Computed properties of Sc2PbZrO6 (R3)

The starting structure is that of BiFeO3 (R3c), with Fe replaced by Sc and Bi replaced by equal parts of Pb and Zr in one ordered arrangement.

Method
VASP relaxed the cell in r2SCAN, with PBE PAW potentials (O, Sc_sv, Zr_sv, Pb_d), a 520 eV cutoff, Gaussian smearing of 0.02 eV. That geometry also served for G0W0@r2SCAN (VASP). A copy was also relaxed with PBEsol (VASP).

Computing times, on virtual CPUs of a shared AMD EPYC server
Method | k-points | One run
r2SCAN (VASP) | 6×6×6 | 3.8 min on 4 CPUs
PBEsol (VASP) | 6×6×6 | 5.1 min on 1 CPU
mBJ (VASP) | 6×6×6 | 5.9 min on 2 CPUs
mTASK (VASP) | 6×6×6 | 26 min on 2 CPUs
r2SCAN0 (VASP) | 3×3×3 | 5.2 min on 16 CPUs
HSE06 (VASP) | 3×3×3 | 5.4 min on 16 CPUs
G0W0@r2SCAN (VASP) | 4×4×4 | 2.2 h on 16 CPUs
QSGW (VASP) | 2×2×2 | 53 min on 8 CPUs
RPA@r2SCAN (VASP) | n/a | 1.8 h on 16 CPUs
G0W0+BSE (VASP) | 5×5×5 | 12 min on 16 CPUs
One run is the wall time to compute the 10-atom cell from scratch, at fixed geometry with those k-points, plus any analysis of its bands, orbitals and charges, which differs between methods. The time of a method with +BSE in its name includes its semilocal bands and screening, but not the run whose gap it borrows. The RPA's time for a cell covers about twenty starts of its program, on the primitive cell and several k-meshes, which count as one run.

The G0W0@r2SCAN gap is rough, as its basis and k-mesh aren't fully converged. Spin-orbit coupling is left out of the properties listed below, though the crystal holds Pb. Optical values are for the mean permittivity over polarisations, from direct transitions, broadened by 0.1 eV or more, and lack excitons, local fields and phonons. They have a k-mesh of their own (12×12×12), which can leave them a few per cent off. For G0W0@r2SCAN they come from the transitions of r2SCAN, all moved by the difference between the direct gaps, which can jump by a few tenths of an eV where that gap changes its k-point or its bands. The onset of absorption is not the band gap. In tests on known crystals, it was typically 23% too low in PBEsol and 8% too low in r2SCAN.

Properties
Method | Band gap (eV) | Formation energy (eV/atom) | Volume per atom (Å³) | Onset of strong absorption (10 per μm), in eV
r2SCAN | 3.63 | −3.258 | 13.15 | 4.09
G0W0@r2SCAN | 4.38 | n/a | n/a | 4.81
PBEsol | 3.17 | −3.058 | 12.92 | 3.64

In r2SCAN the gap is direct; the valence edge is mainly O p; the conduction edge is mainly Pb p and Sc d. QSGW tends to overestimate gaps. The self-consistent QSGW in the program VASP gives a band gap of 5.33 eV. Excitons were added by the Bethe-Salpeter equation (G0W0+BSE, in VASP), on r2SCAN bands moved rigidly to the gap of G0W0@r2SCAN. The equation's k-mesh and limited bands can put its refractive index 5% off, or 10% near the absorption edge. Too narrow a borrowed gap puts the excitons too low by as much, and an index too high. In G0W0+BSE, the mean refractive index at 589 nm is 2.38.

Stability
At 0 K, the machine-learned potential SevenNet-l3i5+D3(BJ) finds no imaginary vibration in a supercell of 80 atoms. The RPA's numerical error is about 5 meV per atom in a crystal with a clear gap and 15 in one without, or at times three times that, so it doesn't resolve smaller differences. In RPA@r2SCAN (VASP), at the r2SCAN geometry, this crystal's formation energy from the elements is −3.209 eV/atom.

Structure
data_Sc2PbZrO6
_symmetry_space_group_name_H-M 'R3'
_symmetry_Int_Tables_number 146
_cell_length_a 5.576
_cell_length_b 5.576
_cell_length_c 14.647
_cell_angle_alpha 90
_cell_angle_beta 90
_cell_angle_gamma 120
loop_
_atom_site_label
_atom_site_fract_x
_atom_site_fract_y
_atom_site_fract_z
O1 0.3392 0.3224 0.2089
O2 0.027 0.4422 0.0507
Sc1 0 0 0.7856
Sc2 0 0 0.2785
Zr1 0 0 0.4883
Pb1 0 0 0.0148